Relaxed structures: MoSSe

Sheets with different numbers of (0001) layers were taken from layered MoSSe, stacked as in the bulk. Indices refer to the conventional cell of the ordered crystal (R3m). Each sheet stands free in vacuum, and its atoms and in-plane lattice relaxed.

MoSSe (R3m), relaxed in r2SCAN+rVV10 (VASP):
{"group": "R3m", "cell": {"a": 3.243, "c": 19.017}, "sites": [["Mo", "3a", 0, 0, 0.0033], ["S", "3a", 0, 0, 0.7498], ["Se", "3a", 0, 0, 0.5809]]}

A sheet of MoSSe (R3m), 1 layer, relaxed in PBE+D3(BJ) (GPAW):
3
Lattice="3.2152 0 0 -1.6076 2.7844 0 0 0 16.2371" pbc="T T F"
S 0 1.856 6.494
Mo 0 0 8.029
Se 0 1.856 9.739

A sheet of MoSSe (R3m), 1 layer, relaxed in r2SCAN+rVV10 (VASP):
3
Lattice="3.2389 0 0 -1.6194 2.805 0 0 0 16.2371" pbc="T T F"
S 0 1.87 6.509
Mo 0 0 8.03
Se 0 1.87 9.723

A sheet of MoSSe (R3m), 2 layers, relaxed in PBE+D3(BJ) (GPAW):
6
Lattice="3.2148 0 0 -1.6074 2.7841 0 0 0 22.367" pbc="T T F"
S 0 1.856 6.48
Mo 0 0 8.014
Se 0 1.856 9.722
S 0 0 12.642
Mo 1.607 0.928 14.173
Se 0 0 15.883

A sheet of MoSSe (R3m), 2 layers, relaxed in r2SCAN+rVV10 (VASP):
6
Lattice="3.2404 0 0 -1.6202 2.8063 0 0 0 22.367" pbc="T T F"
S 0 1.871 6.389
Mo 0 0 7.91
Se 0 1.871 9.603
S 0 0 12.759
Mo 1.62 0.935 14.281
Se 0 0 15.973

A sheet of MoSSe (R3m), 3 layers, relaxed in PBE+D3(BJ) (GPAW):
9
Lattice="3.2145 0 0 -1.6073 2.7839 0 0 0 28.4968" pbc="T T F"
S 0 1.856 6.462
Mo 0 0 7.996
Se 0 1.856 9.705
S 0 0 12.627
Mo 1.607 0.928 14.158
Se 0 0 15.866
S 1.607 0.928 18.789
Mo 0 1.856 20.321
Se 1.607 0.928 22.031

A sheet of MoSSe (R3m), 3 layers, relaxed in r2SCAN+rVV10 (VASP):
9
Lattice="3.2408 0 0 -1.6204 2.8066 0 0 0 28.4968" pbc="T T F"
S 0 1.871 6.271
Mo 0 0 7.792
Se 0 1.871 9.485
S 0 0 12.639
Mo 1.62 0.936 14.16
Se 0 0 15.853
S 1.62 0.936 19.007
Mo 0 1.871 20.528
Se 1.62 0.936 22.22
